Computed properties of AgSb2S4 (R-3m)

This crystal was built from AgSb2Te4 (R-3m) by replacing Te by S.

Method
VASP relaxed the cell in r2SCAN+D3(BJ), with PBE PAW potentials (S, Ag, Sb), a 450 eV cutoff, Gaussian smearing of 0.1 eV.

Computing times, on virtual CPUs of a shared Intel Xeon server
Method | k-points | One run
r2SCAN+D3(BJ) (VASP) | 10×10×10 | 3 min on 2 CPUs
SCAN+rVV10 (VASP) | 10×10×10 | 2.5 min on 4 CPUs
One run is the wall time to compute the 7-atom cell from scratch, at fixed geometry with those k-points, plus any analysis of its bands, orbitals and charges, which differs between methods.

The formation energy's elemental references include the S8 molecule. The density of states is a broadened average over interpolated bands, and can be 20% or more from the value at the Fermi level itself. A review of the runs doubts the formation energy, as the reference from which the result counts may be unsound.

Structure
The crystal is trigonal (R-3m). Its primitive cell in extended XYZ format, in Å:
7
Lattice="-3.8296 0 0 1.9148 -3.3165 0 1.9148 1.1055 12.0842" pbc="T T T"
Ag 0 0 0
Sb -1.915 -1.106 3.178
Sb 1.915 -1.106 8.906
S 0 0 4.63
S 0 -2.211 7.454
S 0 0 10.58
S 0 -2.211 1.504

Properties
Formation energy (eV/atom): r2SCAN+D3(BJ) gives −0.274
Volume per atom (Å³): r2SCAN+D3(BJ) gives 21.93
Density of states at E_F (states/eV per atom): r2SCAN+D3(BJ) gives 0.44

It has no band gap in r2SCAN+D3(BJ), and the states at the Fermi level are mainly S p and Sb s.